Relaxed structures: CdPb3O4

Sheets with different numbers of (001) layers were taken from layered CdPb3O4, stacked as in the bulk. Each sheet stands free in vacuum, and its atoms and in-plane lattice relaxed.

CdPb3O4 (P4mm), relaxed in rev-vdW-DF2 (VASP):
{"group": "P4mm", "cell": {"a": 4.158, "c": 8.9}, "sites": [["Cd", "1a", 0, 0, 0.1066], ["O", "2c", 0, 0.5, 0.0253], ["O", "2c", 0, 0.5, 0.4862], ["Pb", "1a", 0, 0, 0.6145], ["Pb", "1b", 0.5, 0.5, 0.3576], ["Pb", "1b", 0.5, 0.5, 0.8985]]}

A sheet of CdPb3O4 (P4mm), 1 layer, relaxed in rev-vdW-DF2 (VASP):
8
Lattice="4.1309 0 0 0 4.1309 0 0 0 19.3121" pbc="T T F"
Pb 2.065 2.065 6.394
O 2.065 0 7.535
O 0 2.065 7.535
Cd 0 0 8.285
Pb 2.065 2.065 10.599
O 2.065 0 11.76
O 0 2.065 11.76
Pb 0 0 12.919

A sheet of CdPb3O4 (P4mm), 2 layers, relaxed in rev-vdW-DF2 (VASP):
16
Lattice="4.1412 0 0 0 4.1412 0 0 0 28.0795" pbc="T T F"
Pb 2.071 2.071 6.272
O 2.071 0 7.41
O 0 2.071 7.41
Cd 0 0 8.153
Pb 2.071 2.071 10.443
O 2.071 0 11.595
O 0 2.071 11.595
Pb 0 0 12.746
Pb 2.071 2.071 15.335
O 2.071 0 16.469
O 0 2.071 16.469
Cd 0 0 17.205
Pb 2.071 2.071 19.498
O 2.071 0 20.654
O 0 2.071 20.654
Pb 0 0 21.808
